Relaxed structures: Y2TaNb3Ge4

In Y2TaNb3Ge4, every Ta atom was replaced by Ti, V or Fe. Each began in the structure of Y2TaNb3Ge4, and the atoms and the lattice relaxed within its symmetry.

Y2TaNb3Ge4 (C222), relaxed in PBEsol (GPAW):
{"group": "C222", "cell": {"a": 5.641, "b": 11.946, "c": 5.64}, "sites": [["Ge", "8l", 0.25, 0.3528, 0.25], ["Nb", "2b", 0, 0.5, 0], ["Nb", "2c", 0, 0.5, 0.5], ["Nb", "2d", 0, 0, 0.5], ["Ta", "2a", 0, 0, 0], ["Y", "4k", 0.25, 0.25, 0.7501]]}

Y2TiNb3Ge4 (C222), relaxed in PBEsol (GPAW):
{"group": "C222", "cell": {"a": 5.621, "b": 11.94, "c": 5.622}, "sites": [["Ge", "8l", 0.2469, 0.3534, 0.2532], ["Nb", "2a", 0, 0, 0], ["Nb", "2b", 0, 0.5, 0], ["Nb", "2d", 0, 0, 0.5], ["Ti", "2c", 0, 0.5, 0.5], ["Y", "4k", 0.25, 0.25, 0.7523]]}

Y2Nb3VGe4 (C222), relaxed in PBEsol (GPAW):
{"group": "C222", "cell": {"a": 5.583, "b": 11.867, "c": 5.581}, "sites": [["Ge", "8l", 0.2434, 0.1458, 0.2419], ["Nb", "2b", 0, 0.5, 0], ["Nb", "2c", 0, 0.5, 0.5], ["Nb", "2d", 0, 0, 0.5], ["V", "2a", 0, 0, 0], ["Y", "4k", 0.25, 0.25, 0.7465]]}

Y2Nb3FeGe4 (C222), spin-polarized, relaxed in PBEsol (GPAW):
{"group": "C222", "cell": {"a": 5.611, "b": 11.705, "c": 5.603}, "sites": [["Fe", "2a", 0, 0, 0], ["Ge", "8l", 0.2407, 0.1436, 0.2374], ["Nb", "2b", 0, 0.5, 0], ["Nb", "2c", 0, 0.5, 0.5], ["Nb", "2d", 0, 0, 0.5], ["Y", "4k", 0.25, 0.25, 0.7456]]}

Y2Nb3FeGe4 (C222), held on the lattice of Y2TaNb3Ge4, spin-polarized, relaxed in r2SCAN (VASP):
{"group": "C222", "cell": {"a": 5.701, "b": 11.986, "c": 5.7}, "sites": [["Fe", "2a", 0, 0, 0], ["Ge", "8l", 0.2442, 0.1437, 0.2418], ["Nb", "2b", 0, 0.5, 0], ["Nb", "2c", 0, 0.5, 0.5], ["Nb", "2d", 0, 0, 0.5], ["Y", "4k", 0.25, 0.25, 0.7478]]}

Y2Nb3FeGe4 (C222), held on the lattice of Y2TaNb3Ge4, spin-polarized, relaxed in PBEsol (GPAW):
{"group": "C222", "cell": {"a": 5.641, "b": 11.946, "c": 5.64}, "sites": [["Fe", "2a", 0, 0, 0], ["Ge", "8l", 0.2414, 0.1432, 0.2383], ["Nb", "2b", 0, 0.5, 0], ["Nb", "2c", 0, 0.5, 0.5], ["Nb", "2d", 0, 0, 0.5], ["Y", "4k", 0.25, 0.25, 0.746]]}
